Relaxed structures: AcCN2F

Films of AcCN2F with (010) faces were cut to different thicknesses. Each has the bulk's composition, and bare surfaces. Indices refer to the conventional cell of the ordered crystal (P21/m). The in-plane lattice was held at the bulk's, and all atoms relaxed.

AcCN2F (P21/m), relaxed in PBEsol:
{"group": "P2_1/m", "cell": {"a": 5.426, "b": 4.116, "c": 6.616, "beta": 105.04}, "sites": [["Ac", "2e", 0.1876, 0.75, 0.2982], ["C", "2e", 0.3337, 0.75, 0.815], ["F", "2e", 0.1664, 0.25, 0.5283], ["N", "2e", 0.1494, 0.75, 0.892], ["N", "2e", 0.4914, 0.25, 0.2723]]}

The (010) surface of AcCN2F (P21/m), 6.2 Å film, relaxed in r2SCAN:
15
Lattice="6.6829 0.0219 0 -1.4037 5.2697 0 0 0 17.1161" pbc="T T F"
F 1.327 4.31 5.959
Ac 1.816 1.095 6.555
C 5.007 1.778 6.639
N 4.041 2.536 6.579
N 5.938 0.981 6.732
F 3.309 0.622 8.558
N 1.425 2.756 8.558
C 0.522 3.588 8.558
Ac 3.795 4.296 8.558
N -0.321 4.474 8.558
N 5.938 0.981 10.384
C 5.007 1.778 10.477
N 4.041 2.536 10.537
Ac 1.816 1.095 10.561
F 1.327 4.31 11.157

The (010) surface of AcCN2F (P21/m), 6.2 Å film, relaxed in PBEsol:
15
Lattice="6.6159 -0.0008 0 -1.4075 5.2402 0 0 0 17.1161" pbc="T T F"
F 1.263 4.277 5.949
Ac 1.799 1.067 6.575
N 3.985 2.518 6.598
C 4.951 1.75 6.659
N 5.881 0.944 6.756
F 3.294 0.605 8.558
N 1.415 2.729 8.558
C 0.516 3.572 8.558
Ac 3.751 4.255 8.558
N -0.325 4.47 8.558
N 5.881 0.944 10.36
Ac 1.799 1.067 10.541
C 4.951 1.75 10.457
N 3.985 2.518 10.518
F 1.263 4.277 11.167

The (010) surface of AcCN2F (P21/m), 6.2 Å film, relaxed in HSE06:
15
Lattice="6.6749 0.0634 0 -1.3694 5.3054 0 0 0 17.1161" pbc="T T F"
F 1.274 4.398 5.858
Ac 1.821 1.116 6.563
C 5.012 1.806 6.649
N 4.047 2.559 6.602
N 5.945 1.016 6.737
F 3.33 0.6 8.558
N 1.467 2.815 8.558
C 0.573 3.649 8.558
Ac 3.861 4.341 8.558
N -0.268 4.532 8.558
N 5.945 1.016 10.38
C 5.012 1.806 10.467
N 4.047 2.559 10.514
Ac 1.821 1.116 10.553
F 1.274 4.398 11.258

The (010) surface of AcCN2F (P21/m), 8.2 Å film, relaxed in r2SCAN:
20
Lattice="6.6829 0.0219 0 -1.4037 5.2697 0 0 0 19.1741" pbc="T T F"
N 3.861 2.469 6.411
F 1.63 4.377 6.395
C 4.834 1.73 6.514
Ac 1.649 1.031 6.724
N 5.776 0.952 6.653
Ac 3.501 4.272 8.324
N -0.526 4.419 8.518
F 3.19 0.801 8.599
C 0.275 3.497 8.613
N 1.134 2.621 8.7
N 4.146 2.67 10.474
C 5.004 1.795 10.562
F 2.089 4.491 10.575
N 5.805 0.873 10.657
Ac 1.778 1.02 10.85
N -0.497 4.339 12.521
Ac 3.63 4.261 12.45
C 0.446 3.562 12.66
F 3.649 0.915 12.779
N 1.418 2.822 12.763

The (010) surface of AcCN2F (P21/m), 8.2 Å film, relaxed in PBEsol:
20
Lattice="6.6159 -0.0008 0 -1.4075 5.2402 0 0 0 19.1741" pbc="T T F"
N 3.81 2.454 6.441
F 1.603 4.345 6.423
C 4.783 1.704 6.543
N 5.724 0.917 6.681
Ac 1.639 1.007 6.753
Ac 3.45 4.234 8.337
N -0.537 4.404 8.531
F 3.172 0.794 8.612
C 0.262 3.471 8.621
N 1.12 2.587 8.706
N 4.089 2.653 10.469
N 5.746 0.836 10.643
C 4.946 1.768 10.553
F 2.037 4.446 10.562
Ac 1.758 1.005 10.837
Ac 3.57 4.232 12.421
N -0.516 4.323 12.493
C 0.426 3.535 12.631
N 1.398 2.785 12.733
F 3.606 0.895 12.751

The (010) surface of AcCN2F (P21/m), 8.2 Å film, relaxed in HSE06:
20
Lattice="6.6749 0.0634 0 -1.3694 5.3054 0 0 0 19.1741" pbc="T T F"
N 3.817 2.467 6.421
F 1.644 4.454 6.38
C 4.791 1.736 6.514
N 5.736 0.967 6.649
Ac 1.609 1.027 6.751
Ac 3.495 4.298 8.291
N -0.537 4.421 8.474
F 3.153 0.789 8.605
C 0.278 3.521 8.596
N 1.146 2.662 8.704
N 4.159 2.707 10.47
C 5.028 1.847 10.578
F 2.152 4.58 10.569
N 5.842 0.948 10.7
Ac 1.81 1.07 10.883
Ac 3.696 4.342 12.424
N -0.431 4.401 12.525
C 0.515 3.633 12.66
F 3.662 0.915 12.794
N 1.489 2.902 12.753

The (010) surface of AcCN2F (P21/m), 10.3 Å film, relaxed in r2SCAN:
25
Lattice="6.6829 0.0219 0 -1.4037 5.2697 0 0 0 21.2321" pbc="T T F"
F 1.614 4.38 6.277
N 3.973 2.52 6.465
Ac 1.757 1.076 6.611
C 4.938 1.766 6.563
N 5.871 0.975 6.695
F 3.277 0.799 8.537
Ac 3.612 4.289 8.453
N -0.423 4.453 8.532
N 1.239 2.654 8.594
C 0.378 3.528 8.561
N 5.819 0.833 10.616
Ac 1.783 0.982 10.616
C 5.03 1.775 10.616
N 4.187 2.673 10.616
F 2.092 4.453 10.616
N 1.239 2.654 12.638
F 3.277 0.799 12.695
C 0.378 3.528 12.671
N -0.423 4.453 12.7
Ac 3.612 4.289 12.779
N 5.871 0.975 14.537
Ac 1.757 1.076 14.621
C 4.938 1.766 14.67
N 3.973 2.52 14.767
F 1.614 4.38 14.955

The (010) surface of AcCN2F (P21/m), 10.3 Å film, relaxed in PBEsol:
25
Lattice="6.6159 -0.0008 0 -1.4075 5.2402 0 0 0 21.2321" pbc="T T F"
F 1.582 4.347 6.314
N 3.917 2.503 6.509
C 4.881 1.739 6.605
N 5.813 0.937 6.738
Ac 1.74 1.049 6.652
Ac 3.558 4.251 8.475
N -0.437 4.441 8.55
F 3.254 0.79 8.564
N 1.221 2.621 8.61
C 0.363 3.505 8.576
N 5.759 0.796 10.616
Ac 1.763 0.967 10.616
C 4.973 1.748 10.616
N 4.134 2.656 10.616
F 2.041 4.406 10.616
N 1.221 2.621 12.622
F 3.254 0.79 12.668
C 0.363 3.505 12.656
N -0.437 4.441 12.682
Ac 3.558 4.251 12.757
N 5.813 0.937 14.494
Ac 1.74 1.049 14.58
C 4.881 1.739 14.627
N 3.917 2.503 14.723
F 1.582 4.347 14.918

The (010) surface of AcCN2F (P21/m), 12.3 Å film, relaxed in r2SCAN:
30
Lattice="6.6829 0.0219 0 -1.4037 5.2697 0 0 0 23.2902" pbc="T T F"
F 1.604 4.378 6.346
N 3.863 2.476 6.427
C 4.832 1.729 6.52
N 5.771 0.945 6.646
Ac 1.65 1.034 6.654
Ac 3.493 4.269 8.369
N -0.532 4.433 8.504
F 3.176 0.79 8.572
N 1.116 2.621 8.614
C 0.263 3.502 8.56
N 4.128 2.681 10.512
N 5.735 0.827 10.6
C 4.958 1.778 10.554
F 1.977 4.403 10.607
Ac 1.709 0.993 10.707
Ac 3.57 4.299 12.583
F 3.302 0.889 12.683
C 0.321 3.514 12.736
N -0.455 4.465 12.69
N 1.151 2.61 12.779
C 5.016 1.79 14.731
N 4.163 2.67 14.676
F 2.103 4.502 14.719
N 5.811 0.859 14.786
Ac 1.786 1.022 14.921
N -0.492 4.347 16.644
Ac 3.629 4.258 16.636
C 0.447 3.562 16.771
F 3.675 0.914 16.944
N 1.417 2.816 16.863

The (010) surface of AcCN2F (P21/m), 12.3 Å film, relaxed in PBEsol:
30
Lattice="6.6159 -0.0008 0 -1.4075 5.2402 0 0 0 23.2902" pbc="T T F"
F 1.576 4.347 6.397
N 3.809 2.46 6.479
C 4.779 1.704 6.571
N 5.716 0.91 6.698
Ac 1.636 1.01 6.706
Ac 3.44 4.232 8.402
N -0.544 4.419 8.537
F 3.155 0.781 8.606
N 1.102 2.589 8.642
C 0.25 3.479 8.589
N 4.073 2.663 10.522
N 5.678 0.791 10.608
C 4.903 1.751 10.564
F 1.93 4.36 10.618
Ac 1.692 0.977 10.717
Ac 3.516 4.262 12.573
F 3.278 0.879 12.672
C 0.306 3.489 12.726
N -0.47 4.448 12.682
N 1.135 2.577 12.768
N 4.106 2.65 14.648
C 4.959 1.761 14.701
F 2.053 4.459 14.684
N 5.753 0.821 14.753
Ac 1.768 1.007 14.888
Ac 3.572 4.23 16.584
N -0.508 4.33 16.592
C 0.43 3.535 16.719
N 1.4 2.779 16.811
F 3.632 0.893 16.893

The (010) surface of AcCN2F (P21/m), 12.3 Å film, relaxed in HSE06:
30
Lattice="6.6749 0.0634 0 -1.3694 5.3054 0 0 0 23.2902" pbc="T T F"
F 1.618 4.453 6.338
C 4.817 1.747 6.539
N 3.848 2.489 6.464
Ac 1.636 1.044 6.685
N 5.756 0.968 6.654
Ac 3.513 4.312 8.367
N -0.515 4.464 8.509
F 3.157 0.779 8.588
N 1.13 2.66 8.626
C 0.281 3.54 8.568
N 4.133 2.719 10.51
N 5.732 0.869 10.617
C 4.957 1.814 10.56
F 2.013 4.471 10.614
Ac 1.706 1.011 10.721
Ac 3.6 4.357 12.569
F 3.292 0.898 12.676
C 0.349 3.555 12.73
N -0.426 4.5 12.673
N 1.172 2.65 12.781
C 5.024 1.829 14.722
N 4.175 2.709 14.664
F 2.148 4.59 14.702
N 5.82 0.905 14.781
Ac 1.792 1.057 14.923
Ac 3.67 4.325 16.605
N -0.451 4.401 16.636
N 1.458 2.88 16.826
C 0.488 3.622 16.751
F 3.687 0.916 16.952
